Relaxed structures: Pb4Se3Te

In Pb4Se3Te, every Pb atom was replaced by Cd, Sn or Hg. Each began in the structure of Pb4Se3Te, and the atoms and the lattice relaxed within its symmetry.

Pb4Se3Te (R-3m), relaxed in r2SCAN:
{"group": "R-3m", "cell": {"a": 4.432, "c": 43.389}, "sites": [["Pb", "6c", 0, 0, 0.121], ["Pb", "6c", 0, 0, 0.3737], ["Se", "3a", 0, 0, 0], ["Se", "6c", 0, 0, 0.2525], ["Te", "3b", 0, 0, 0.5]]}

Pb4Se3Te (R-3m), relaxed in r2SCAN+rVV10:
{"group": "R-3m", "cell": {"a": 4.404, "c": 43.11}, "sites": [["Pb", "6c", 0, 0, 0.121], ["Pb", "6c", 0, 0, 0.3737], ["Se", "3a", 0, 0, 0], ["Se", "6c", 0, 0, 0.2525], ["Te", "3b", 0, 0, 0.5]]}

Pb4Se3Te (R-3m), relaxed in HSE06:
{"group": "R-3m", "cell": {"a": 4.424, "c": 43.353}, "sites": [["Pb", "6c", 0, 0, 0.1211], ["Pb", "6c", 0, 0, 0.3738], ["Se", "3a", 0, 0, 0], ["Se", "6c", 0, 0, 0.2524], ["Te", "3b", 0, 0, 0.5]]}

Pb4Se3Te (R-3m), relaxed in HISS:
{"group": "R-3m", "cell": {"a": 4.41, "c": 43.209}, "sites": [["Pb", "6c", 0, 0, 0.1211], ["Pb", "6c", 0, 0, 0.3738], ["Se", "3a", 0, 0, 0], ["Se", "6c", 0, 0, 0.2524], ["Te", "3b", 0, 0, 0.5]]}

Cd4Se3Te (R-3m), unstable to distortion according to a learned potential, relaxed in r2SCAN:
{"group": "R-3m", "cell": {"a": 4.08, "c": 40.33}, "sites": [["Cd", "6c", 0, 0, 0.1202], ["Cd", "6c", 0, 0, 0.3733], ["Se", "3a", 0, 0, 0], ["Se", "6c", 0, 0, 0.2528], ["Te", "3b", 0, 0, 0.5]]}

Cd4Se3Te (R-3m), unstable to distortion according to a learned potential, relaxed in r2SCAN+rVV10:
{"group": "R-3m", "cell": {"a": 4.056, "c": 40.116}, "sites": [["Cd", "6c", 0, 0, 0.1202], ["Cd", "6c", 0, 0, 0.3733], ["Se", "3a", 0, 0, 0], ["Se", "6c", 0, 0, 0.2528], ["Te", "3b", 0, 0, 0.5]]}

Cd4Se3Te (R-3m), unstable to distortion according to a learned potential, relaxed in HSE06:
{"group": "R-3m", "cell": {"a": 4.084, "c": 40.234}, "sites": [["Cd", "6c", 0, 0, 0.1206], ["Cd", "6c", 0, 0, 0.3735], ["Se", "3a", 0, 0, 0], ["Se", "6c", 0, 0, 0.2527], ["Te", "3b", 0, 0, 0.5]]}

Cd4Se3Te (R-3m), unstable to distortion according to a learned potential, relaxed in HISS:
{"group": "R-3m", "cell": {"a": 4.075, "c": 40.003}, "sites": [["Cd", "6c", 0, 0, 0.1209], ["Cd", "6c", 0, 0, 0.3736], ["Se", "3a", 0, 0, 0], ["Se", "6c", 0, 0, 0.2527], ["Te", "3b", 0, 0, 0.5]]}

Sn4Se3Te (R-3m), relaxed in r2SCAN:
{"group": "R-3m", "cell": {"a": 4.321, "c": 42.224}, "sites": [["Se", "3a", 0, 0, 0], ["Se", "6c", 0, 0, 0.2526], ["Sn", "6c", 0, 0, 0.121], ["Sn", "6c", 0, 0, 0.3737], ["Te", "3b", 0, 0, 0.5]]}

Sn4Se3Te (R-3m), relaxed in r2SCAN+rVV10:
{"group": "R-3m", "cell": {"a": 4.297, "c": 41.965}, "sites": [["Se", "3a", 0, 0, 0], ["Se", "6c", 0, 0, 0.2526], ["Sn", "6c", 0, 0, 0.1209], ["Sn", "6c", 0, 0, 0.3737], ["Te", "3b", 0, 0, 0.5]]}

Sn4Se3Te (R-3m), relaxed in HSE06:
{"group": "R-3m", "cell": {"a": 4.316, "c": 42.21}, "sites": [["Se", "3a", 0, 0, 0], ["Se", "6c", 0, 0, 0.2525], ["Sn", "6c", 0, 0, 0.121], ["Sn", "6c", 0, 0, 0.3737], ["Te", "3b", 0, 0, 0.5]]}

Sn4Se3Te (R-3m), relaxed in HISS:
{"group": "R-3m", "cell": {"a": 4.308, "c": 42.148}, "sites": [["Se", "3a", 0, 0, 0], ["Se", "6c", 0, 0, 0.2524], ["Sn", "6c", 0, 0, 0.1211], ["Sn", "6c", 0, 0, 0.3737], ["Te", "3b", 0, 0, 0.5]]}

Hg4Se3Te (R-3m), unstable to distortion according to a learned potential, relaxed in PBEsol:
{"group": "R-3m", "cell": {"a": 4.058, "c": 40.102}, "sites": [["Hg", "6c", 0, 0, 0.1206], ["Hg", "6c", 0, 0, 0.3733], ["Se", "3a", 0, 0, 0], ["Se", "6c", 0, 0, 0.2522], ["Te", "3b", 0, 0, 0.5]]}

Hg4Se3Te (R-3m), unstable to distortion according to a learned potential, relaxed in r2SCAN+rVV10:
{"group": "R-3m", "cell": {"a": 4.082, "c": 40.325}, "sites": [["Hg", "6c", 0, 0, 0.1206], ["Hg", "6c", 0, 0, 0.3733], ["Se", "3a", 0, 0, 0], ["Se", "6c", 0, 0, 0.2523], ["Te", "3b", 0, 0, 0.5]]}

Hg4Se3Te (R-3m), unstable to distortion according to a learned potential, relaxed in HSE06:
{"group": "R-3m", "cell": {"a": 4.095, "c": 40.641}, "sites": [["Hg", "6c", 0, 0, 0.1203], ["Hg", "6c", 0, 0, 0.3732], ["Se", "3a", 0, 0, 0], ["Se", "6c", 0, 0, 0.2522], ["Te", "3b", 0, 0, 0.5]]}

Hg4Se3Te (R-3m), unstable to distortion according to a learned potential, relaxed in HISS:
{"group": "R-3m", "cell": {"a": 4.081, "c": 40.485}, "sites": [["Hg", "6c", 0, 0, 0.1203], ["Hg", "6c", 0, 0, 0.3731], ["Se", "3a", 0, 0, 0], ["Se", "6c", 0, 0, 0.2522], ["Te", "3b", 0, 0, 0.5]]}

Sn4Se3Te (R-3m), held on the lattice of Pb4Se3Te, relaxed in r2SCAN:
{"group": "R-3m", "cell": {"a": 4.431, "c": 43.386}, "sites": [["Se", "3a", 0, 0, 0], ["Se", "6c", 0, 0, 0.2524], ["Sn", "6c", 0, 0, 0.1211], ["Sn", "6c", 0, 0, 0.3737], ["Te", "3b", 0, 0, 0.5]]}

Sn4Se3Te (R-3m), held on the lattice of Pb4Se3Te, relaxed in r2SCAN+rVV10:
{"group": "R-3m", "cell": {"a": 4.404, "c": 43.102}, "sites": [["Se", "3a", 0, 0, 0], ["Se", "6c", 0, 0, 0.2525], ["Sn", "6c", 0, 0, 0.121], ["Sn", "6c", 0, 0, 0.3737], ["Te", "3b", 0, 0, 0.5]]}

Sn4Se3Te (R-3m), held on the lattice of Pb4Se3Te, relaxed in HSE06:
{"group": "R-3m", "cell": {"a": 4.423, "c": 43.347}, "sites": [["Se", "3a", 0, 0, 0], ["Se", "6c", 0, 0, 0.2523], ["Sn", "6c", 0, 0, 0.1212], ["Sn", "6c", 0, 0, 0.3738], ["Te", "3b", 0, 0, 0.5]]}

Sn4Se3Te (R-3m), held on the lattice of Pb4Se3Te, relaxed in HISS:
{"group": "R-3m", "cell": {"a": 4.411, "c": 43.195}, "sites": [["Se", "3a", 0, 0, 0], ["Se", "6c", 0, 0, 0.2523], ["Sn", "6c", 0, 0, 0.1212], ["Sn", "6c", 0, 0, 0.3738], ["Te", "3b", 0, 0, 0.5]]}
